Relaxed structures: CdSnO2

In CdSnO2, every Cd atom was replaced by Mg, Cu or Zn. Each began in the structure of CdSnO2, and the atoms and the lattice relaxed within its symmetry.

MgSnO2 (P4mm), held on the lattice of CdSnO2, relaxed in PBE+D3(BJ) (Quantum ESPRESSO) (doubtful):
{"group": "P4mm", "cell": {"a": 3.95, "c": 4.275}, "sites": [["Mg", "1b", 0.5, 0.5, 0.8583], ["O", "2c", 0, 0.5, 0.9643], ["Sn", "1a", 0, 0, 0.2131]]}
